Relaxed structures from a DFT study of interstitial Pt in ZrO2 (Pca21)

They can include metastable forms and reference structures, such as a clean host or a free molecule. Learned potentials proposed many of the starting structures, and made any amorphous part.

A periodic cell (O64PtZr32, charge +3, net moment 1 μB), relaxed in DD-RSH-CAM:
97
Lattice="10.5722 0 0 5.2861 -10.1442 0 5.2861 0 -10.1948" pbc="T T T"
Zr 18.717 -6.193 -10.177
Zr 10.742 -3.864 -10.178
Zr 13.43 -1.255 -10.162
Zr 10.648 -8.952 -10.149
Zr 16.48 -8.886 -10.079
Zr 8.044 -1.445 -10.096
Pt 13.856 -8.827 -9.98
O 15.022 -10.107 -9.06
O 20.133 -10.07 -8.859
O 12.041 -5.184 -8.89
O 17.327 -5.204 -8.9
O 14.677 -4.958 -8.908
O 9.405 -4.91 -8.899
O 6.962 -0.063 -8.913
O 12.324 -0.035 -8.885
O 13.87 -7.417 -8.532
O 8.696 -7.315 -8.461
O 6.125 -2.762 -8.534
O 11.364 -2.781 -8.464
O 11.279 -7.903 -8.364
O 8.722 -2.292 -8.396
O 14.01 -2.295 -8.417
O 16.684 -7.865 -8.326
Zr 10.38 -6.271 -7.604
Zr 15.718 -6.249 -7.61
Zr 7.768 -3.912 -7.6
Zr 13.04 -3.86 -7.586
Zr 5.128 -1.284 -7.572
Zr 10.443 -1.244 -7.567
Zr 18.45 -8.89 -7.484
Zr 12.892 -8.877 -7.361
O 14.33 -10.033 -6.4
O 6.433 -5.244 -6.354
O 14.385 -4.934 -6.361
O 11.708 -0.135 -6.372
O 9.074 -10.048 -6.277
O 11.727 -5.235 -6.341
O 9.074 -4.944 -6.336
O 6.382 -0.123 -6.329
O 14.984 -7.372 -5.986
O 9.719 -7.378 -5.914
O 7.11 -2.828 -5.912
O 12.405 -2.84 -5.89
O 4.482 -2.291 -5.878
O 9.784 -2.259 -5.871
O 7.126 -7.921 -5.783
O 12.338 -7.882 -5.728
Zr 15.943 -8.961 -5.123
Zr 13.356 -6.234 -5.055
Zr 5.411 -3.896 -5.066
Zr 10.681 -3.897 -5.061
Zr 13.325 -1.251 -5.054
Zr 8.042 -1.226 -5.076
Zr 10.615 -8.969 -4.987
Zr 8.062 -6.275 -5.034
O 11.947 -0.202 -3.852
O 14.616 -9.988 -3.826
O 11.982 -5.263 -3.802
O 6.706 -5.227 -3.801
O 9.357 -4.948 -3.802
O 14.628 -4.929 -3.823
O 6.687 -0.189 -3.817
O 9.309 -10.014 -3.74
O 5.983 -7.923 -3.345
O 8.668 -7.339 -3.311
O 13.958 -7.31 -3.347
O 11.295 -2.857 -3.334
O 6.005 -2.841 -3.323
O 3.373 -2.268 -3.335
O 8.644 -2.24 -3.349
O 11.273 -7.961 -3.248
Zr 7.653 -8.998 -2.667
Zr 13.067 -8.993 -2.595
Zr 7.753 -3.864 -2.558
Zr 13.029 -3.913 -2.573
Zr 5.103 -6.27 -2.538
Zr 10.418 -6.287 -2.541
Zr 5.111 -1.232 -2.507
Zr 10.384 -1.192 -2.535
O 8.825 -10.108 -1.272
O 11.756 -5.266 -1.258
O 6.49 -5.22 -1.255
O 3.844 -4.898 -1.278
O 9.137 -4.885 -1.277
O 6.461 -0.173 -1.257
O 1.033 -0.049 -1.301
O 14.339 -9.995 -1.239
O 12.631 -7.864 -0.826
O 7.236 -7.811 -0.801
O 4.615 -7.267 -0.766
O 7.191 -2.858 -0.786
O 12.435 -2.902 -0.837
O 4.519 -2.26 -0.78
O 9.844 -2.246 -0.79
O 9.922 -7.308 -0.671
Zr 8.052 -6.038 -0.004
Zr 10.733 -3.906 -0.008

A periodic cell (O64PtZr32, charge +2), relaxed in DD-RSH-CAM:
97
Lattice="10.5722 0 0 5.2861 -10.1442 0 5.2861 0 -10.1948" pbc="T T T"
Zr 18.721 -6.196 -10.183
Zr 10.738 -3.863 -10.191
Zr 16.027 -3.897 -10.191
Zr 13.394 -1.229 -10.17
Zr 10.629 -8.966 -10.148
Zr 16.398 -8.848 -10.12
Zr 8.015 -1.365 -10.077
Pt 13.82 -8.81 -9.964
O 14.938 -10.114 -9.033
O 20.001 -10.012 -8.874
O 12.042 -5.201 -8.912
O 17.329 -5.242 -8.919
O 14.669 -4.958 -8.909
O 9.405 -4.916 -8.911
O 12.21 -0.077 -8.89
O 6.695 -0.303 -8.772
O 13.842 -7.427 -8.507
O 11.252 -7.951 -8.386
O 8.679 -7.302 -8.441
O 6.035 -2.893 -8.426
O 11.334 -2.814 -8.446
O 8.681 -2.284 -8.382
O 13.971 -2.268 -8.416
O 16.658 -7.887 -8.344
Zr 10.387 -6.276 -7.616
Zr 15.716 -6.255 -7.616
Zr 7.756 -3.921 -7.607
Zr 13.04 -3.87 -7.603
Zr 5.113 -1.251 -7.617
Zr 10.436 -1.237 -7.584
Zr 18.424 -8.931 -7.539
Zr 12.839 -8.989 -7.428
O 14.325 -10.036 -6.398
O 6.443 -5.256 -6.366
O 11.732 -5.237 -6.36
O 9.089 -4.953 -6.353
O 14.384 -4.942 -6.373
O 11.713 -0.148 -6.369
O 9.078 -10.043 -6.303
O 6.373 -0.157 -6.266
O 9.774 -7.353 -5.895
O 15.048 -7.343 -5.949
O 7.16 -2.864 -5.865
O 12.432 -2.85 -5.882
O 4.508 -2.282 -5.86
O 9.81 -2.249 -5.857
O 7.164 -7.94 -5.799
O 12.383 -7.905 -5.786
Zr 15.963 -8.962 -5.122
Zr 8.082 -6.284 -5.052
Zr 13.364 -6.252 -5.073
Zr 5.421 -3.895 -5.084
Zr 10.698 -3.9 -5.066
Zr 8.055 -1.228 -5.062
Zr 13.352 -1.25 -5.064
Zr 10.645 -8.957 -4.981
O 14.645 -9.989 -3.825
O 6.72 -5.236 -3.815
O 12.016 -5.24 -3.824
O 9.361 -4.931 -3.81
O 14.651 -4.929 -3.826
O 6.719 -0.182 -3.789
O 11.973 -0.199 -3.841
O 9.337 -10.013 -3.747
O 5.998 -7.925 -3.349
O 11.31 -7.941 -3.267
O 8.689 -7.341 -3.327
O 13.969 -7.307 -3.349
O 11.298 -2.856 -3.319
O 6.005 -2.842 -3.322
O 3.376 -2.252 -3.323
O 8.655 -2.222 -3.313
Zr 7.677 -8.983 -2.665
Zr 13.083 -8.984 -2.589
Zr 7.752 -3.865 -2.572
Zr 13.042 -3.903 -2.563
Zr 5.124 -6.265 -2.548
Zr 10.443 -6.27 -2.524
Zr 5.113 -1.24 -2.499
Zr 10.398 -1.197 -2.52
O 8.855 -10.073 -1.268
O 14.349 -9.997 -1.252
O 6.501 -5.209 -1.274
O 11.806 -5.21 -1.282
O 3.866 -4.896 -1.283
O 9.141 -4.82 -1.283
O 6.455 -0.151 -1.256
O 1.062 -0.06 -1.264
O 12.634 -7.879 -0.806
O 7.234 -7.778 -0.842
O 4.616 -7.277 -0.772
O 12.443 -2.864 -0.803
O 7.179 -2.84 -0.79
O 4.515 -2.247 -0.769
O 10.021 -7.141 -0.726
O 9.857 -2.214 -0.742
Zr 8.09 -6.044 -0.031

A periodic cell (O64PtZr32, charge +1, net moment 1 μB), relaxed in DD-RSH-CAM:
97
Lattice="10.5722 0 0 5.2861 -10.1442 0 5.2861 0 -10.1948" pbc="T T T"
Zr 10.659 -8.975 -10.154
Zr 18.695 -6.225 -10.181
Zr 10.725 -3.87 -10.186
Zr 16.028 -3.891 -10.189
Zr 13.393 -1.22 -10.181
Zr 16.311 -8.899 -10.144
Zr 8.057 -1.315 -10.119
Pt 13.73 -8.749 -9.93
O 14.874 -10.139 -9.021
O 19.982 -9.998 -8.898
O 17.312 -5.253 -8.92
O 12.025 -5.202 -8.911
O 9.389 -4.924 -8.913
O 14.66 -4.905 -8.918
O 12.164 -0.108 -8.903
O 6.677 -0.326 -8.776
O 11.25 -7.947 -8.383
O 16.62 -7.915 -8.369
O 8.661 -7.295 -8.418
O 6.008 -2.913 -8.402
O 11.322 -2.829 -8.431
O 8.669 -2.293 -8.399
O 13.956 -2.241 -8.406
O 13.868 -7.25 -8.294
Zr 18.394 -8.944 -7.577
Zr 10.386 -6.268 -7.618
Zr 15.68 -6.266 -7.628
Zr 7.739 -3.92 -7.618
Zr 13.046 -3.869 -7.61
Zr 5.114 -1.235 -7.628
Zr 10.427 -1.242 -7.592
Zr 12.863 -8.967 -7.446
O 14.334 -10.022 -6.392
O 6.448 -5.252 -6.355
O 11.739 -5.236 -6.362
O 9.093 -4.942 -6.358
O 14.39 -4.917 -6.36
O 11.721 -0.159 -6.372
O 9.081 -10.034 -6.348
O 6.388 -0.141 -6.278
O 9.795 -7.328 -5.885
O 15.098 -7.311 -5.869
O 7.168 -2.856 -5.864
O 12.44 -2.854 -5.879
O 4.526 -2.264 -5.855
O 7.182 -7.946 -5.82
O 12.41 -7.905 -5.772
O 9.813 -2.245 -5.848
Zr 15.983 -8.962 -5.114
Zr 8.075 -6.282 -5.068
Zr 13.385 -6.25 -5.072
Zr 5.426 -3.895 -5.082
Zr 10.708 -3.901 -5.07
Zr 8.058 -1.221 -5.066
Zr 13.366 -1.24 -5.089
Zr 10.659 -8.944 -5.005
O 9.345 -10.015 -3.817
O 14.652 -9.99 -3.822
O 6.732 -5.252 -3.804
O 12.026 -5.237 -3.824
O 9.365 -4.93 -3.813
O 14.669 -4.939 -3.812
O 6.723 -0.179 -3.793
O 11.992 -0.201 -3.835
O 6.004 -7.942 -3.349
O 11.303 -7.95 -3.26
O 8.693 -7.351 -3.34
O 13.959 -7.304 -3.317
O 6.014 -2.859 -3.32
O 11.298 -2.864 -3.312
O 3.379 -2.26 -3.342
O 8.66 -2.217 -3.308
Zr 7.714 -8.996 -2.64
Zr 13.081 -8.984 -2.574
Zr 7.749 -3.864 -2.564
Zr 13.057 -3.903 -2.554
Zr 5.136 -6.285 -2.534
Zr 10.432 -6.274 -2.525
Zr 5.106 -1.216 -2.522
Zr 10.412 -1.2 -2.527
O 8.984 -10.135 -1.374
O 14.384 -9.994 -1.263
O 6.486 -5.192 -1.266
O 11.794 -5.221 -1.282
O 3.851 -4.916 -1.273
O 9.13 -4.842 -1.281
O 6.489 -0.178 -1.259
O 1.118 -0.088 -1.26
O 7.164 -7.733 -0.894
O 12.594 -7.912 -0.78
O 4.583 -7.295 -0.757
O 7.195 -2.852 -0.77
O 12.459 -2.862 -0.792
O 4.53 -2.267 -0.78
O 9.99 -7.171 -0.739
O 9.863 -2.211 -0.745
Zr 8.081 -6.06 -0.005

A periodic cell (O64PtZr32, charge -1, net moment 1 μB), relaxed in DD-RSH-CAM:
97
Lattice="10.5722 0 0 5.2861 -10.1442 0 5.2861 0 -10.1948" pbc="T T T"
Zr 10.752 -8.968 -10.142
Zr 8.103 -1.19 -10.15
Pt 13.712 -8.393 -9.605
O 9.619 -0.133 -9.074
O 12.006 -5.234 -8.986
O 17.315 -5.235 -8.974
O 14.628 -5.002 -8.966
O 9.379 -4.905 -8.954
O 19.976 -9.979 -8.932
O 12.14 -0.117 -8.926
O 6.67 -0.314 -8.832
O 11.321 -2.863 -8.452
O 8.612 -7.255 -8.395
O 5.972 -2.93 -8.387
O 8.653 -2.284 -8.401
O 13.953 -2.247 -8.413
O 11.19 -7.956 -8.299
O 16.529 -7.935 -8.339
Zr 10.377 -6.224 -7.654
Zr 7.742 -3.909 -7.67
Zr 13.06 -3.922 -7.665
Zr 5.131 -1.207 -7.651
Zr 18.373 -8.946 -7.629
Zr 15.63 -6.292 -7.555
Zr 10.456 -1.254 -7.622
Zr 12.875 -8.845 -7.321
O 13.694 -6.92 -7.263
O 9.1 -9.995 -6.385
O 14.393 -9.961 -6.396
O 6.476 -5.253 -6.406
O 11.74 -5.195 -6.415
O 9.107 -4.916 -6.408
O 11.767 -0.179 -6.384
O 14.485 -4.732 -6.345
O 6.407 -0.142 -6.287
O 9.859 -7.271 -5.866
O 7.202 -2.852 -5.863
O 12.464 -2.842 -5.918
O 7.251 -7.974 -5.839
O 4.577 -2.179 -5.825
O 9.828 -2.22 -5.846
O 15.339 -7.177 -5.562
O 12.424 -8.011 -5.471
Zr 13.461 -6.273 -5.181
Zr 16.053 -8.979 -5.081
Zr 8.087 -6.266 -5.123
Zr 5.445 -3.881 -5.109
Zr 10.738 -3.887 -5.097
Zr 8.081 -1.187 -5.096
Zr 13.384 -1.226 -5.124
Zr 10.642 -8.939 -4.995
O 6.752 -5.245 -3.859
O 12.048 -5.237 -3.883
O 9.37 -4.908 -3.879
O 9.339 -10.023 -3.835
O 14.669 -9.987 -3.833
O 14.683 -4.929 -3.824
O 6.721 -0.205 -3.792
O 12.02 -0.198 -3.825
O 8.688 -7.324 -3.389
O 3.379 -2.26 -3.359
O 6.023 -7.988 -3.309
O 6.024 -2.86 -3.322
O 11.303 -2.862 -3.321
O 8.677 -2.188 -3.317
O 11.246 -8.012 -3.17
O 13.936 -7.283 -3.237
Zr 7.775 -8.973 -2.595
Zr 13.065 -8.973 -2.569
Zr 5.12 -6.325 -2.576
Zr 10.445 -6.258 -2.592
Zr 13.075 -3.912 -2.576
Zr 7.752 -3.835 -2.63
Zr 5.117 -1.194 -2.549
Zr 10.435 -1.185 -2.531
O 9.126 -10.052 -1.371
O 6.463 -5.161 -1.359
O 9.183 -4.786 -1.373
O 14.432 -9.98 -1.284
O 11.804 -5.228 -1.323
O 3.849 -4.927 -1.297
O 6.518 -0.212 -1.272
O 1.215 -0.113 -1.248
O 7.118 -7.731 -0.993
O 9.948 -7.177 -0.858
O 1.924 -2.856 -0.77
O 7.235 -2.87 -0.771
O 4.545 -2.266 -0.824
O 12.561 -7.951 -0.735
O 4.593 -7.286 -0.714
O 9.892 -2.189 -0.746
Zr 8.044 -6 -0.181
Zr 10.871 -8.945 -0.003
Zr 13.395 -6.25 -0.019
Zr 5.424 -3.865 -0.039
Zr 10.78 -3.89 -0.014
Zr 8.118 -1.199 -0.008

A periodic cell (O64PtZr32, charge -2), relaxed in DD-RSH-CAM:
97
Lattice="10.5722 0 0 5.2861 -10.1442 0 5.2861 0 -10.1948" pbc="T T T"
Zr 18.616 -6.282 -10.171
Zr 15.961 -3.928 -10.177
Zr 10.691 -3.845 -10.188
Zr 8.074 -1.165 -10.194
Zr 13.292 -6.481 -10.07
O 12.793 -8.447 -9.644
O 14.696 -10.099 -8.956
O 19.907 -10.05 -9.013
O 11.992 -0.207 -8.952
O 11.958 -5.275 -8.881
O 17.238 -5.271 -8.91
O 14.609 -4.933 -8.913
O 9.281 -4.824 -8.915
O 6.635 -0.453 -8.906
O 16.462 -7.995 -8.385
O 11.28 -2.921 -8.355
O 8.636 -2.245 -8.375
O 13.924 -2.246 -8.41
O 8.469 -7.208 -8.343
O 5.926 -2.965 -8.34
O 13.865 -7.115 -8.061
Pt 10.456 -8.277 -7.855
Zr 13.014 -8.959 -7.653
Zr 18.257 -8.983 -7.67
Zr 15.68 -6.258 -7.601
Zr 7.682 -3.868 -7.645
Zr 13.092 -3.906 -7.637
Zr 5.117 -1.208 -7.647
Zr 10.395 -1.238 -7.642
Zr 10.383 -5.882 -7.514
O 9.081 -10.052 -6.422
O 14.413 -10.018 -6.415
O 11.758 -0.186 -6.426
O 6.479 -5.252 -6.324
O 11.804 -5.163 -6.285
O 14.433 -4.877 -6.321
O 9.088 -4.809 -6.306
O 6.527 -0.274 -6.3
O 7.23 -7.961 -5.904
O 12.499 -2.84 -5.852
O 15.183 -7.261 -5.796
O 7.209 -2.88 -5.833
O 4.573 -2.247 -5.824
O 9.871 -2.201 -5.801
O 9.878 -7.14 -5.684
O 12.612 -7.996 -5.615
Zr 15.994 -8.996 -5.176
Zr 10.815 -8.907 -5.109
Zr 8.08 -6.285 -5.072
Zr 8.078 -1.193 -5.103
Zr 13.405 -1.215 -5.112
Zr 13.466 -6.266 -5.005
Zr 5.459 -3.901 -5.032
Zr 10.761 -3.828 -4.987
O 9.398 -9.988 -3.883
O 14.66 -9.998 -3.868
O 12.015 -0.195 -3.886
O 6.807 -5.24 -3.758
O 12.078 -5.226 -3.765
O 9.417 -4.902 -3.772
O 14.74 -4.946 -3.764
O 6.741 -0.157 -3.799
O 5.996 -7.963 -3.534
O 8.687 -7.316 -3.353
O 11.328 -2.855 -3.26
O 6.031 -2.833 -3.292
O 3.38 -2.235 -3.303
O 8.668 -2.237 -3.294
O 11.29 -7.934 -3.232
O 13.987 -7.289 -3.197
Zr 7.739 -8.953 -2.672
Zr 5.118 -1.17 -2.578
Zr 10.377 -1.191 -2.573
Zr 13.043 -8.944 -2.544
Zr 10.368 -6.267 -2.511
Zr 7.771 -3.897 -2.469
Zr 13.102 -3.904 -2.484
Zr 5.258 -6.407 -2.413
O 6.872 -7.523 -1.4
O 9.114 -9.957 -1.334
O 14.413 -10.016 -1.349
O 1.26 -0.176 -1.348
O 6.472 -0.181 -1.283
O 11.723 -5.255 -1.247
O 6.393 -5.095 -1.242
O 3.804 -4.952 -1.231
O 9.076 -4.971 -1.245
O 4.533 -2.214 -0.787
O 9.841 -2.247 -0.787
O 12.444 -7.957 -0.724
O 4.499 -7.331 -0.651
O 9.76 -7.327 -0.699
O 1.915 -2.889 -0.7
O 7.188 -2.832 -0.714
Zr 5.606 -8.961 -0.088
Zr 10.691 -9.013 -0.013
Zr 8.101 -1.172 -0.019

A periodic cell (O64PtZr32, charge -3, net moment 1 μB), relaxed in DD-RSH-CAM:
97
Lattice="10.5722 0 0 5.2861 -10.1442 0 5.2861 0 -10.1948" pbc="T T T"
Zr 18.615 -6.282 -10.178
Zr 15.949 -3.923 -10.164
Zr 8.069 -1.125 -10.187
Zr 13.225 -6.553 -10.018
O 12.915 -8.616 -9.709
O 19.879 -10.017 -9.011
O 14.739 -10.131 -8.937
O 17.238 -5.267 -8.908
O 11.982 -5.201 -8.871
O 14.618 -4.929 -8.889
O 9.277 -4.8 -8.933
O 6.608 -0.494 -8.903
O 12.008 -0.193 -8.944
O 16.479 -7.984 -8.392
O 8.493 -7.204 -8.359
O 11.279 -2.904 -8.354
O 8.628 -2.234 -8.351
O 13.924 -2.231 -8.413
O 5.911 -2.966 -8.316
O 13.874 -7.151 -8.089
Pt 10.58 -8.228 -7.853
Zr 13.052 -8.999 -7.668
Zr 18.302 -8.975 -7.677
Zr 15.686 -6.254 -7.608
Zr 10.389 -5.837 -7.552
Zr 13.108 -3.891 -7.633
Zr 7.67 -3.848 -7.643
Zr 5.101 -1.173 -7.639
Zr 10.416 -1.245 -7.621
O 9.062 -10.077 -6.395
O 14.427 -10.023 -6.398
O 11.766 -0.18 -6.421
O 6.478 -5.258 -6.328
O 11.806 -5.161 -6.284
O 14.43 -4.889 -6.319
O 9.088 -4.801 -6.312
O 6.545 -0.312 -6.285
O 7.239 -7.957 -5.907
O 12.491 -2.838 -5.851
O 15.181 -7.266 -5.812
O 7.215 -2.896 -5.811
O 4.564 -2.26 -5.816
O 9.875 -2.206 -5.784
O 9.878 -7.142 -5.719
O 12.613 -8.005 -5.633
Zr 16.001 -8.99 -5.179
Zr 10.806 -8.923 -5.131
Zr 8.091 -6.285 -5.082
Zr 8.084 -1.201 -5.089
Zr 13.395 -1.222 -5.097
Zr 13.448 -6.276 -5.015
Zr 5.462 -3.906 -5.026
Zr 10.76 -3.842 -4.979
O 9.395 -9.995 -3.88
O 14.666 -10 -3.862
O 12.014 -0.187 -3.884
O 6.817 -5.235 -3.768
O 12.085 -5.212 -3.764
O 14.743 -4.952 -3.764
O 9.422 -4.912 -3.767
O 6.745 -0.155 -3.789
O 5.997 -7.955 -3.539
O 8.678 -7.322 -3.357
O 6.023 -2.833 -3.288
O 11.322 -2.848 -3.258
O 3.375 -2.235 -3.294
O 8.664 -2.243 -3.28
O 11.289 -7.92 -3.249
O 13.974 -7.296 -3.244
Zr 7.732 -8.958 -2.656
Zr 5.12 -1.164 -2.575
Zr 10.374 -1.184 -2.557
Zr 13.038 -8.932 -2.543
Zr 10.35 -6.284 -2.485
Zr 7.769 -3.91 -2.458
Zr 13.088 -3.891 -2.469
Zr 5.23 -6.411 -2.421
O 14.393 -10.025 -1.355
O 6.844 -7.537 -1.381
O 1.265 -0.181 -1.36
O 9.129 -9.962 -1.347
O 6.357 -5.089 -1.256
O 6.466 -0.174 -1.275
O 11.71 -5.245 -1.242
O 9.062 -4.962 -1.23
O 3.785 -4.942 -1.232
O 4.524 -2.206 -0.785
O 9.837 -2.242 -0.776
O 12.412 -7.942 -0.737
O 4.422 -7.352 -0.75
O 9.746 -7.339 -0.721
O 1.908 -2.872 -0.69
O 7.18 -2.823 -0.718
Zr 5.635 -8.918 -0.071
Zr 10.681 -9.003 -0.01
Zr 5.407 -3.825 -0.003
Zr 8.097 -1.155 -0.019

A periodic cell (O64PtZr32, charge -4), relaxed in DD-RSH-CAM:
97
Lattice="10.5722 0 0 5.2861 -10.1442 0 5.2861 0 -10.1948" pbc="T T T"
Zr 18.617 -6.282 -10.18
Zr 15.947 -3.914 -10.154
Zr 8.068 -1.1 -10.185
Zr 13.182 -6.603 -9.963
O 12.936 -8.705 -9.728
O 19.843 -10.009 -9.034
O 9.264 -4.762 -8.954
O 14.76 -10.14 -8.933
O 17.237 -5.261 -8.909
O 12.002 -5.161 -8.878
O 14.623 -4.928 -8.879
O 6.591 -0.545 -8.926
O 12.012 -0.187 -8.935
O 16.503 -7.978 -8.398
O 8.493 -7.191 -8.369
O 11.274 -2.901 -8.353
O 13.92 -2.217 -8.413
O 5.901 -2.96 -8.299
O 8.625 -2.216 -8.328
O 13.919 -7.196 -8.116
Pt 10.676 -8.155 -7.845
Zr 13.041 -9.038 -7.67
Zr 18.346 -8.961 -7.681
Zr 15.696 -6.254 -7.615
Zr 10.394 -5.767 -7.587
Zr 13.129 -3.874 -7.631
Zr 7.65 -3.823 -7.639
Zr 10.43 -1.24 -7.612
Zr 5.093 -1.108 -7.629
O 9.045 -10.096 -6.363
O 14.446 -10.024 -6.386
O 11.774 -0.177 -6.416
O 6.478 -5.263 -6.33
O 11.813 -5.159 -6.283
O 14.428 -4.899 -6.322
O 9.08 -4.792 -6.308
O 6.573 -0.371 -6.259
O 7.245 -7.954 -5.907
O 12.487 -2.839 -5.852
O 15.185 -7.268 -5.817
O 9.879 -7.149 -5.756
O 7.224 -2.915 -5.786
O 4.557 -2.268 -5.805
O 9.883 -2.211 -5.776
O 12.609 -8.014 -5.654
Zr 16.007 -8.989 -5.182
Zr 10.793 -8.948 -5.166
Zr 8.104 -6.286 -5.094
Zr 8.098 -1.208 -5.077
Zr 13.386 -1.231 -5.081
Zr 13.439 -6.285 -5.028
Zr 5.464 -3.906 -5.026
Zr 10.762 -3.851 -4.974
O 9.393 -10.002 -3.876
O 14.672 -10.002 -3.859
O 12.012 -0.181 -3.879
O 6.827 -5.237 -3.775
O 12.092 -5.208 -3.766
O 14.746 -4.959 -3.767
O 9.43 -4.926 -3.768
O 6.747 -0.157 -3.777
O 5.997 -7.954 -3.534
O 8.675 -7.327 -3.361
O 11.286 -7.912 -3.263
O 13.967 -7.303 -3.273
O 6.016 -2.835 -3.283
O 11.322 -2.843 -3.259
O 8.666 -2.252 -3.273
O 3.372 -2.239 -3.282
Zr 7.723 -8.956 -2.639
Zr 5.121 -1.158 -2.576
Zr 13.029 -8.922 -2.546
Zr 10.343 -6.296 -2.471
Zr 7.772 -3.921 -2.458
Zr 13.081 -3.891 -2.463
Zr 10.375 -1.178 -2.544
Zr 5.218 -6.42 -2.421
O 9.134 -9.959 -1.355
O 14.366 -10.039 -1.368
O 6.834 -7.541 -1.359
O 1.257 -0.177 -1.364
O 6.341 -5.085 -1.274
O 6.455 -0.17 -1.266
O 11.708 -5.244 -1.239
O 3.78 -4.945 -1.238
O 9.071 -4.939 -1.231
O 4.379 -7.376 -0.8
O 4.521 -2.201 -0.785
O 9.837 -2.233 -0.767
O 12.391 -7.93 -0.748
O 9.727 -7.344 -0.726
O 1.906 -2.87 -0.689
O 7.176 -2.823 -0.724
Zr 10.679 -8.995 -0.001
Zr 5.626 -8.908 -0.016
Zr 5.412 -3.812 -0.021
Zr 8.085 -1.146 -0.021

A periodic cell (O64PtZr32), relaxed in HSE06:
97
Lattice="10.5722 0 0 5.2861 -10.1442 0 5.2861 0 -10.1948" pbc="T T T"
Zr 10.667 -8.981 -10.158
Zr 18.683 -6.206 -10.183
Zr 13.367 -1.202 -10.178
Zr 16.266 -8.854 -10.107
Zr 13.376 -6.112 -10.122
Zr 8.036 -1.313 -10.148
Pt 13.653 -8.809 -10.01
O 14.844 -10.121 -9.092
O 19.936 -9.958 -8.908
O 17.276 -5.253 -8.916
O 11.979 -5.215 -8.897
O 9.35 -4.882 -8.905
O 14.628 -4.83 -8.904
O 12.118 -0.115 -8.884
O 6.622 -0.333 -8.802
O 8.62 -7.244 -8.364
O 5.998 -2.913 -8.388
O 11.31 -2.834 -8.407
O 8.651 -2.243 -8.356
O 13.931 -2.197 -8.369
O 11.204 -7.94 -8.335
O 16.569 -7.929 -8.295
O 13.828 -7.013 -7.993
Zr 18.387 -8.936 -7.578
Zr 10.373 -6.227 -7.614
Zr 15.661 -6.218 -7.588
Zr 7.732 -3.9 -7.619
Zr 13.042 -3.871 -7.616
Zr 5.114 -1.208 -7.637
Zr 10.427 -1.207 -7.627
Zr 12.895 -8.872 -7.517
O 9.129 -9.988 -6.371
O 14.387 -9.949 -6.436
O 11.766 -5.234 -6.357
O 11.763 -0.172 -6.375
O 6.492 -5.242 -6.33
O 9.122 -4.895 -6.344
O 14.44 -4.82 -6.321
O 6.448 -0.133 -6.307
O 12.453 -2.863 -5.854
O 7.224 -7.97 -5.767
O 9.826 -7.279 -5.836
O 7.188 -2.851 -5.832
O 4.57 -2.206 -5.827
O 9.839 -2.187 -5.828
O 12.445 -7.922 -5.713
O 15.174 -7.233 -5.744
Zr 15.995 -8.963 -5.117
Zr 8.082 -6.267 -5.056
Zr 13.403 -6.236 -5.097
Zr 5.434 -3.876 -5.06
Zr 10.71 -3.885 -5.076
Zr 8.07 -1.172 -5.108
Zr 13.381 -1.219 -5.114
Zr 10.681 -8.95 -5.035
O 9.331 -9.992 -3.867
O 14.621 -9.969 -3.844
O 6.717 -5.275 -3.789
O 12.003 -5.254 -3.829
O 9.348 -4.91 -3.801
O 14.655 -4.937 -3.798
O 6.698 -0.198 -3.797
O 11.966 -0.232 -3.845
O 3.373 -2.283 -3.382
O 5.966 -7.98 -3.308
O 8.659 -7.32 -3.277
O 13.916 -7.277 -3.264
O 5.992 -2.909 -3.267
O 11.27 -2.886 -3.285
O 8.625 -2.203 -3.301
O 11.255 -7.974 -3.209
Zr 7.705 -9.027 -2.642
Zr 13.048 -8.972 -2.57
Zr 13.054 -3.911 -2.572
Zr 5.129 -6.292 -2.53
Zr 10.406 -6.265 -2.518
Zr 7.748 -3.88 -2.548
Zr 5.099 -1.212 -2.539
Zr 10.374 -1.2 -2.548
O 3.626 -0.182 -1.526
O 14.358 -9.985 -1.271
O 6.496 -5.215 -1.252
O 11.803 -5.242 -1.281
O 3.855 -4.906 -1.271
O 9.13 -4.854 -1.258
O 1.072 -0.103 -1.287
O 6.443 -0.16 -1.242
O 7.129 -7.744 -0.882
O 12.45 -2.885 -0.795
O 4.539 -2.284 -0.754
O 12.59 -7.914 -0.74
O 4.574 -7.274 -0.712
O 9.987 -7.121 -0.654
O 7.203 -2.859 -0.742
O 9.849 -2.197 -0.726
Zr 5.438 -3.883 -0.003
Zr 10.73 -3.895 -0.006
